Relaxed structures: Co3O4

In Co3O4, every Co atom was replaced by Fe or Rh. Each began in the structure of Co3O4, and the atoms and the lattice relaxed within its symmetry.

Fe3O4 (Fd-3m), spin-polarized, not the ground state, relaxed in PBE (VASP):
{"group": "Fd-3m", "origin": 2, "cell": {"a": 8.517}, "sites": [["Fe", "8b", 0.125, 0.125, 0.625], ["Fe", "16c", 0, 0, 0], ["O", "32e", 0.0062, 0.0062, 0.2438]]}

Rh3O4 (Fd-3m), unstable to distortion according to a learned potential, relaxed in PBE (VASP):
{"group": "Fd-3m", "origin": 2, "cell": {"a": 8.703}, "sites": [["O", "32e", 0.0142, 0.0142, 0.2358], ["Rh", "8b", 0.125, 0.125, 0.625], ["Rh", "16c", 0, 0, 0]]}

Rh3O4 (Fd-3m), held on the lattice of Co3O4, relaxed in PBE (VASP):
{"group": "Fd-3m", "origin": 2, "cell": {"a": 8.101}, "sites": [["O", "32e", 0.0109, 0.0109, 0.2391], ["Rh", "8b", 0.125, 0.125, 0.625], ["Rh", "16c", 0, 0, 0]]}
